Relaxed structures: Au2Zn3

In Au2Zn3, every Au atom was replaced by Li, Ag or Cd. Each began in the structure of Au2Zn3, and the atoms and the lattice relaxed within its symmetry.

Au2Zn3 (P-3m1), relaxed in SOGGA (VASP):
{"group": "P-3m1", "cell": {"a": 4.27, "c": 5.29}, "sites": [["Au", "2d", "1/3", "2/3", 0.1605], ["Zn", "1a", 0, 0, 0], ["Zn", "2d", "1/3", "2/3", 0.6402]]}

Au2Zn3 (P-3m1), relaxed in r2SCAN+SOC (our DFT code):
{"group": "P-3m1", "cell": {"a": 4.292, "c": 5.346}, "sites": [["Au", "2d", "1/3", "2/3", 0.1643], ["Zn", "1a", 0, 0, 0], ["Zn", "2d", "1/3", "2/3", 0.6407]]}

Li2Zn3 (P-3m1), unstable to distortion according to a learned potential, relaxed in PBEsol (our DFT code):
{"group": "P-3m1", "cell": {"a": 4.152, "c": 5.138}, "sites": [["Li", "2d", "1/3", "2/3", 0.1531], ["Zn", "1a", 0, 0, 0], ["Zn", "2d", "1/3", "2/3", 0.6437]]}

Li2Zn3 (P-3m1), unstable to distortion according to a learned potential, relaxed in SOGGA (VASP):
{"group": "P-3m1", "cell": {"a": 4.129, "c": 5.116}, "sites": [["Li", "2d", "1/3", "2/3", 0.1533], ["Zn", "1a", 0, 0, 0], ["Zn", "2d", "1/3", "2/3", 0.6442]]}

Li2Zn3 (P-3m1), unstable to distortion according to a learned potential, relaxed in r2SCAN+SOC (our DFT code):
{"group": "P-3m1", "cell": {"a": 4.185, "c": 5.177}, "sites": [["Li", "2d", "1/3", "2/3", 0.1527], ["Zn", "1a", 0, 0, 0], ["Zn", "2d", "1/3", "2/3", 0.6432]]}

Li2Zn3 (P-3m1), unstable to distortion according to a learned potential, relaxed in HSE06 (our DFT code):
{"group": "P-3m1", "cell": {"a": 4.251, "c": 5.322}, "sites": [["Li", "2d", "1/3", "2/3", 0.1512], ["Zn", "1a", 0, 0, 0], ["Zn", "2d", "1/3", "2/3", 0.6426]]}

Ag2Zn3 (P-3m1), unstable to distortion according to a learned potential, relaxed in PBEsol (our DFT code):
{"group": "P-3m1", "cell": {"a": 4.311, "c": 5.248}, "sites": [["Ag", "2d", "1/3", "2/3", 0.1481], ["Zn", "1a", 0, 0, 0], ["Zn", "2d", "1/3", "2/3", 0.635]]}

Ag2Zn3 (P-3m1), unstable to distortion according to a learned potential, relaxed in SOGGA (VASP):
{"group": "P-3m1", "cell": {"a": 4.297, "c": 5.222}, "sites": [["Ag", "2d", "1/3", "2/3", 0.1473], ["Zn", "1a", 0, 0, 0], ["Zn", "2d", "1/3", "2/3", 0.6354]]}

Ag2Zn3 (P-3m1), unstable to distortion according to a learned potential, relaxed in r2SCAN+SOC (our DFT code):
{"group": "P-3m1", "cell": {"a": 4.334, "c": 5.295}, "sites": [["Ag", "2d", "1/3", "2/3", 0.1492], ["Zn", "1a", 0, 0, 0], ["Zn", "2d", "1/3", "2/3", 0.6344]]}

Ag2Zn3 (P-3m1), unstable to distortion according to a learned potential, relaxed in HSE06 (our DFT code):
{"group": "P-3m1", "cell": {"a": 4.4, "c": 5.332}, "sites": [["Ag", "2d", "1/3", "2/3", 0.1455], ["Zn", "1a", 0, 0, 0], ["Zn", "2d", "1/3", "2/3", 0.6345]]}

Cd2Zn3 (P-3m1), unstable to distortion according to a learned potential, relaxed in PBEsol (our DFT code):
{"group": "P-3m1", "cell": {"a": 4.487, "c": 5.368}, "sites": [["Cd", "2d", "1/3", "2/3", 0.1517], ["Zn", "1a", 0, 0, 0], ["Zn", "2d", "1/3", "2/3", 0.6325]]}

Cd2Zn3 (P-3m1), unstable to distortion according to a learned potential, relaxed in SOGGA (VASP):
{"group": "P-3m1", "cell": {"a": 4.47, "c": 5.355}, "sites": [["Cd", "2d", "1/3", "2/3", 0.1513], ["Zn", "1a", 0, 0, 0], ["Zn", "2d", "1/3", "2/3", 0.6328]]}

Cd2Zn3 (P-3m1), unstable to distortion according to a learned potential, relaxed in r2SCAN+SOC (our DFT code):
{"group": "P-3m1", "cell": {"a": 4.521, "c": 5.398}, "sites": [["Cd", "2d", "1/3", "2/3", 0.1513], ["Zn", "1a", 0, 0, 0], ["Zn", "2d", "1/3", "2/3", 0.6314]]}

Cd2Zn3 (P-3m1), unstable to distortion according to a learned potential, relaxed in HSE06 (our DFT code):
{"group": "P-3m1", "cell": {"a": 4.592, "c": 5.467}, "sites": [["Cd", "2d", "1/3", "2/3", 0.1461], ["Zn", "1a", 0, 0, 0], ["Zn", "2d", "1/3", "2/3", 0.628]]}

Cd2Zn3 (P-3m1), held on the lattice of Au2Zn3, relaxed in r2SCAN (our DFT code):
{"group": "P-3m1", "cell": {"a": 4.302, "c": 5.359}, "sites": [["Cd", "2d", "1/3", "2/3", 0.1589], ["Zn", "1a", 0, 0, 0], ["Zn", "2d", "1/3", "2/3", 0.6338]]}

Cd2Zn3 (P-3m1), held on the lattice of Au2Zn3, relaxed in PBEsol (our DFT code):
{"group": "P-3m1", "cell": {"a": 4.284, "c": 5.317}, "sites": [["Cd", "2d", "1/3", "2/3", 0.1583], ["Zn", "1a", 0, 0, 0], ["Zn", "2d", "1/3", "2/3", 0.6344]]}

Cd2Zn3 (P-3m1), held on the lattice of Au2Zn3, relaxed in SOGGA (VASP):
{"group": "P-3m1", "cell": {"a": 4.27, "c": 5.29}, "sites": [["Cd", "2d", "1/3", "2/3", 0.1573], ["Zn", "1a", 0, 0, 0], ["Zn", "2d", "1/3", "2/3", 0.6344]]}

Cd2Zn3 (P-3m1), held on the lattice of Au2Zn3, relaxed in r2SCAN+SOC (our DFT code):
{"group": "P-3m1", "cell": {"a": 4.292, "c": 5.346}, "sites": [["Cd", "2d", "1/3", "2/3", 0.1589], ["Zn", "1a", 0, 0, 0], ["Zn", "2d", "1/3", "2/3", 0.6339]]}

Cd2Zn3 (P-3m1), held on the lattice of Au2Zn3, relaxed in HSE06 (our DFT code):
{"group": "P-3m1", "cell": {"a": 4.369, "c": 5.32}, "sites": [["Cd", "2d", "1/3", "2/3", 0.1534], ["Zn", "1a", 0, 0, 0], ["Zn", "2d", "1/3", "2/3", 0.6322]]}
